Relaxed structures: Ba2FeNbO6

A uniaxial stress strained Ba2FeNbO6 along [100]. Positive strain is tensile. The atoms and the rest of the lattice relaxed, so that the only stress is the imposed one.

Ba2FeNbO6 (P4/mmm), +1% uniaxial strain along [100], spin-polarized, not the ground state, relaxed in PBEsol (VASP):
{"group": "Pmmm", "cell": {"a": 3.978, "b": 4.025, "c": 8.169}, "sites": [["Ba", "2q", 0, 0, 0.2711], ["Fe", "1h", 0.5, 0.5, 0.5], ["Nb", "1f", 0.5, 0.5, 0], ["O", "1b", 0.5, 0, 0], ["O", "1d", 0.5, 0, 0.5], ["O", "1e", 0, 0.5, 0], ["O", "1g", 0, 0.5, 0.5], ["O", "2t", 0.5, 0.5, 0.2396]]}

Ba2FeNbO6 (P4/mmm), +2% uniaxial strain along [100], spin-polarized, not the ground state, relaxed in PBEsol (VASP):
{"group": "Pmmm", "cell": {"a": 3.971, "b": 4.065, "c": 8.135}, "sites": [["Ba", "2q", 0, 0, 0.2711], ["Fe", "1h", 0.5, 0.5, 0.5], ["Nb", "1f", 0.5, 0.5, 0], ["O", "1b", 0.5, 0, 0], ["O", "1d", 0.5, 0, 0.5], ["O", "1e", 0, 0.5, 0], ["O", "1g", 0, 0.5, 0.5], ["O", "2t", 0.5, 0.5, 0.2403]]}

Ba2FeNbO6 (P4/mmm), +3% uniaxial strain along [100], spin-polarized, not the ground state, relaxed in PBEsol (VASP):
{"group": "Pmmm", "cell": {"a": 3.965, "b": 4.105, "c": 8.101}, "sites": [["Ba", "2q", 0, 0, 0.2712], ["Fe", "1h", 0.5, 0.5, 0.5], ["Nb", "1f", 0.5, 0.5, 0], ["O", "1b", 0.5, 0, 0], ["O", "1d", 0.5, 0, 0.5], ["O", "1e", 0, 0.5, 0], ["O", "1g", 0, 0.5, 0.5], ["O", "2t", 0.5, 0.5, 0.2409]]}

Ba2FeNbO6 (P4/mmm), +3% uniaxial strain along [100], other dimensions held, spin-polarized, not the ground state, relaxed in PBEsol (VASP):
{"group": "Pmmm", "cell": {"a": 3.986, "b": 4.105, "c": 8.204}, "sites": [["Ba", "2q", 0, 0, 0.2711], ["Fe", "1h", 0.5, 0.5, 0.5], ["Nb", "1f", 0.5, 0.5, 0], ["O", "1b", 0.5, 0, 0], ["O", "1d", 0.5, 0, 0.5], ["O", "1e", 0, 0.5, 0], ["O", "1g", 0, 0.5, 0.5], ["O", "2t", 0.5, 0.5, 0.2386]]}
